MnInSn (P4/mbm)

This crystal was derived from RuSn2 (I4/mcm) by making a 1 + 1 superlattice of Sn and In (001) planes, then replacing Ru by Mn.

Structure relaxed by PBEsol in the program VASP. Also run on that structure: r2SCAN (VASP). Relaxed separately: the machine-learned potential MACE-MPA-0.

Computing times, on virtual CPUs of a shared AMD EPYC server
Method | k-points | One run
PBEsol (VASP) | 5×5×5 | not given
r2SCAN (VASP) | 5×5×5 | not given
MACE-MPA-0 | n/a | under 1 s on 1 CPU
PBEsol+DMFT (w2dynamics) | 6×6×6 | 16 min on 8 CPUs
One run is the wall time to compute the 12-atom cell from scratch, at fixed geometry with those k-points, plus any analysis of its bands, orbitals and charges, which differs between methods. DMFT's k-points and times are for primitive cells, which can have fewer atoms, and one run covers its bands and all the iterations of its loop.

The formation energy's elemental references include antiferromagnetic fcc Mn. The density of states is a broadened average over interpolated bands, and can be 20% or more from the value at the Fermi level itself. The spins were started parallel, and another order may lie lower.

The crystal is tetragonal (P4/mbm). Its primitive cell in extended XYZ format, in Å:
12
Lattice="0 0 5.4105 6.5202 0 0 0 6.5202 0" pbc="T T T"
Mn 0 0 1.406
Mn 3.26 3.26 4.005
Mn 3.26 3.26 1.406
Mn 0 0 4.005
In 5.247 1.987 0
In 1.273 4.533 0
In 4.533 5.247 0
In 1.987 1.273 0
Sn 2.217 5.477 2.705
Sn 4.303 1.043 2.705
Sn 1.043 2.217 2.705
Sn 5.477 4.303 2.705

Formation energy (eV/atom): PBEsol gives 0.023, MACE-MPA-0 gives 0.028
Spin moment per atom (μB): PBEsol gives 0.73, r2SCAN gives 0.90
Volume per atom (Å³): PBEsol gives 19.17, MACE-MPA-0 gives 20.50
Bulk modulus (GPa): MACE-MPA-0 gives 47
Density of states within 0.4 eV of E_F (states/eV per atom): PBEsol gives 0.68, r2SCAN gives 0.57

It has no band gap in PBEsol, and the states at the Fermi level are mainly Mn d. Dynamical mean-field theory (PBEsol+DMFT in w2dynamics; U = 6 eV and J = 0.76 eV on Mn d) describes the paramagnet at 600 K. Such results depend on U and J. The paramagnet is a bad metal, in which d electrons of Mn scatter too strongly to form quasiparticles, so it has no mass enhancement. It has unscreened d moments of up to 2.4 μB.

At 0 K, MACE-MPA-0 finds no imaginary vibration at the zone centre. In PBEsol it is unstable against its elements.